Relaxed structures: CsCaH2F

In CsCaH2F, every Ca atom was replaced by Mg or Sr. Each began in the structure of CsCaH2F, and the atoms and the lattice relaxed within its symmetry.

CsCaH2F (P4/mmm), relaxed in PBEsol (our DFT code):
{"group": "P4/mmm", "cell": {"a": 4.546, "c": 4.471}, "sites": [["Ca", "1d", 0.5, 0.5, 0.5], ["Cs", "1a", 0, 0, 0], ["F", "1c", 0.5, 0.5, 0], ["H", "2e", 0, 0.5, 0.5]]}

CsCaH2F (P4/mmm), relaxed in SOGGA (VASP):
{"group": "P4/mmm", "cell": {"a": 4.537, "c": 4.474}, "sites": [["Ca", "1d", 0.5, 0.5, 0.5], ["Cs", "1a", 0, 0, 0], ["F", "1c", 0.5, 0.5, 0], ["H", "2e", 0, 0.5, 0.5]]}

CsCaH2F (P4/mmm), relaxed in r2SCAN+D3(BJ)-ATM (our DFT code):
{"group": "P4/mmm", "cell": {"a": 4.559, "c": 4.509}, "sites": [["Ca", "1d", 0.5, 0.5, 0.5], ["Cs", "1a", 0, 0, 0], ["F", "1c", 0.5, 0.5, 0], ["H", "2e", 0, 0.5, 0.5]]}

CsCaH2F (P4/mmm), relaxed in optB88-vdW (CP2K):
{"group": "P4/mmm", "cell": {"a": 4.57, "c": 4.543}, "sites": [["Ca", "1d", 0.5, 0.5, 0.5], ["Cs", "1a", 0, 0, 0], ["F", "1c", 0.5, 0.5, 0], ["H", "2e", 0, 0.5, 0.5]]}

CsMgH2F (P4/mmm), relaxed in PBEsol (our DFT code):
{"group": "P4/mmm", "cell": {"a": 4.211, "c": 4.166}, "sites": [["Cs", "1a", 0, 0, 0], ["F", "1c", 0.5, 0.5, 0], ["H", "2e", 0, 0.5, 0.5], ["Mg", "1d", 0.5, 0.5, 0.5]]}

CsMgH2F (P4/mmm), relaxed in SOGGA (VASP):
{"group": "P4/mmm", "cell": {"a": 4.202, "c": 4.144}, "sites": [["Cs", "1a", 0, 0, 0], ["F", "1c", 0.5, 0.5, 0], ["H", "2e", 0, 0.5, 0.5], ["Mg", "1d", 0.5, 0.5, 0.5]]}

CsMgH2F (P4/mmm), relaxed in r2SCAN+D3(BJ)-ATM (our DFT code):
{"group": "P4/mmm", "cell": {"a": 4.231, "c": 4.169}, "sites": [["Cs", "1a", 0, 0, 0], ["F", "1c", 0.5, 0.5, 0], ["H", "2e", 0, 0.5, 0.5], ["Mg", "1d", 0.5, 0.5, 0.5]]}

CsSrH2F (P4/mmm), relaxed in PBEsol (our DFT code):
{"group": "P4/mmm", "cell": {"a": 4.804, "c": 4.713}, "sites": [["Cs", "1a", 0, 0, 0], ["F", "1c", 0.5, 0.5, 0], ["H", "2e", 0, 0.5, 0.5], ["Sr", "1d", 0.5, 0.5, 0.5]]}

CsSrH2F (P4/mmm), relaxed in SOGGA (VASP):
{"group": "P4/mmm", "cell": {"a": 4.795, "c": 4.721}, "sites": [["Cs", "1a", 0, 0, 0], ["F", "1c", 0.5, 0.5, 0], ["H", "2e", 0, 0.5, 0.5], ["Sr", "1d", 0.5, 0.5, 0.5]]}

CsSrH2F (P4/mmm), relaxed in r2SCAN+D3(BJ)-ATM (our DFT code):
{"group": "P4/mmm", "cell": {"a": 4.818, "c": 4.757}, "sites": [["Cs", "1a", 0, 0, 0], ["F", "1c", 0.5, 0.5, 0], ["H", "2e", 0, 0.5, 0.5], ["Sr", "1d", 0.5, 0.5, 0.5]]}

CsSrH2F (P4/mmm), relaxed in optB88-vdW (CP2K):
{"group": "P4/mmm", "cell": {"a": 4.827, "c": 4.796}, "sites": [["Cs", "1a", 0, 0, 0], ["F", "1c", 0.5, 0.5, 0], ["H", "2e", 0, 0.5, 0.5], ["Sr", "1d", 0.5, 0.5, 0.5]]}

CsSrH2F (P4/mmm), held on the lattice of CsCaH2F, relaxed in r2SCAN (our DFT code):
{"group": "P4/mmm", "cell": {"a": 4.587, "c": 4.519}, "sites": [["Cs", "1a", 0, 0, 0], ["F", "1c", 0.5, 0.5, 0], ["H", "2e", 0, 0.5, 0.5], ["Sr", "1d", 0.5, 0.5, 0.5]]}

CsSrH2F (P4/mmm), held on the lattice of CsCaH2F, relaxed in PBEsol (our DFT code):
{"group": "P4/mmm", "cell": {"a": 4.546, "c": 4.471}, "sites": [["Cs", "1a", 0, 0, 0], ["F", "1c", 0.5, 0.5, 0], ["H", "2e", 0, 0.5, 0.5], ["Sr", "1d", 0.5, 0.5, 0.5]]}

CsSrH2F (P4/mmm), held on the lattice of CsCaH2F, relaxed in SOGGA (VASP):
{"group": "P4/mmm", "cell": {"a": 4.536, "c": 4.474}, "sites": [["Cs", "1a", 0, 0, 0], ["F", "1c", 0.5, 0.5, 0], ["H", "2e", 0, 0.5, 0.5], ["Sr", "1d", 0.5, 0.5, 0.5]]}

CsSrH2F (P4/mmm), held on the lattice of CsCaH2F, relaxed in r2SCAN+D3(BJ)-ATM (our DFT code):
{"group": "P4/mmm", "cell": {"a": 4.559, "c": 4.509}, "sites": [["Cs", "1a", 0, 0, 0], ["F", "1c", 0.5, 0.5, 0], ["H", "2e", 0, 0.5, 0.5], ["Sr", "1d", 0.5, 0.5, 0.5]]}

CsSrH2F (P4/mmm), held on the lattice of CsCaH2F, relaxed in optB88-vdW (CP2K):
{"group": "P4/mmm", "cell": {"a": 4.57, "c": 4.543}, "sites": [["Cs", "1a", 0, 0, 0], ["F", "1c", 0.5, 0.5, 0], ["H", "2e", 0, 0.5, 0.5], ["Sr", "1d", 0.5, 0.5, 0.5]]}
